Crystal record: KBiSn2O6 (C2/m)

This crystal was built from KBiZr2O6 (C2/m; itself made from NaBiTi2O6 by substitution) by replacing Zr by Sn.

Method
Structure relaxed by PBE in a DFT program. Relaxed separately: the machine-learned potential MACE-MPA-0 and r2SCAN+D3(BJ).

Computing times, on virtual CPUs of a shared Intel Xeon (Granite Rapids) server
Method | k-points | One run
PBE | 5×5×4 | 56 s on 1 CPU
r2SCAN+D3(BJ) | 5×5×4 | 34 s on 1 CPU
MACE-MPA-0 | n/a | under 1 s on 1 CPU
One run is the wall time to compute the 10-atom cell from scratch, at fixed geometry with those k-points, plus any analysis of its bands, orbitals and charges, which differs between methods.

A machine-learned potential finds that this structure, once disturbed, distorts and gains at least 13 meV per atom. Spin-orbit coupling is left out of the properties listed below, though the crystal holds Bi. In PBE, the valence edge lies off the points of symmetry and was only roughly located, which at times puts the hole mass 10% or more off.

Structure
The crystal is monoclinic, C2/m (No. 12), with a = 11.832 Å, b = 5.720 Å, c = 5.975 Å, β = 113.0°. Its sites are O 4i (0.1259, 0, 0.795), 8j (0.1407, 0.246, 0.319); K 2d (0, 1/2, 1/2); Sn 4i (0.2237, 0, 0.600); Bi 2a (0, 0, 0). K has 4 O at 2.73 Å; Sn has 5 O at 1.94 to 2.11 Å; Bi has 6 O at 2.27 to 2.43 Å.

Properties
Property | Method and value
Band gap (eV) | PBE gives 1.89, r2SCAN+D3(BJ) gives 2.42
Formation energy (eV/atom) | PBE gives −1.409, MACE-MPA-0 gives −1.572, r2SCAN+D3(BJ) gives −1.574
Volume per atom (Å³) | PBE gives 18.61, MACE-MPA-0 gives 18.62, r2SCAN+D3(BJ) gives 17.83
Bulk modulus (GPa) | PBE gives 79, MACE-MPA-0 gives 76
Harmonic-mean electron mass (m_e) | PBE gives 0.385, r2SCAN+D3(BJ) gives 0.419
Harmonic-mean hole mass (m_e) | PBE gives 1.38
Shear modulus (GPa) | PBE gives 31, MACE-MPA-0 gives 28

In PBE the gap is indirect; the valence edge is mainly O p.

Stability
At 0 K, PBE finds it unstable, with imaginary vibration at the zone centre (down to 49i cm⁻¹).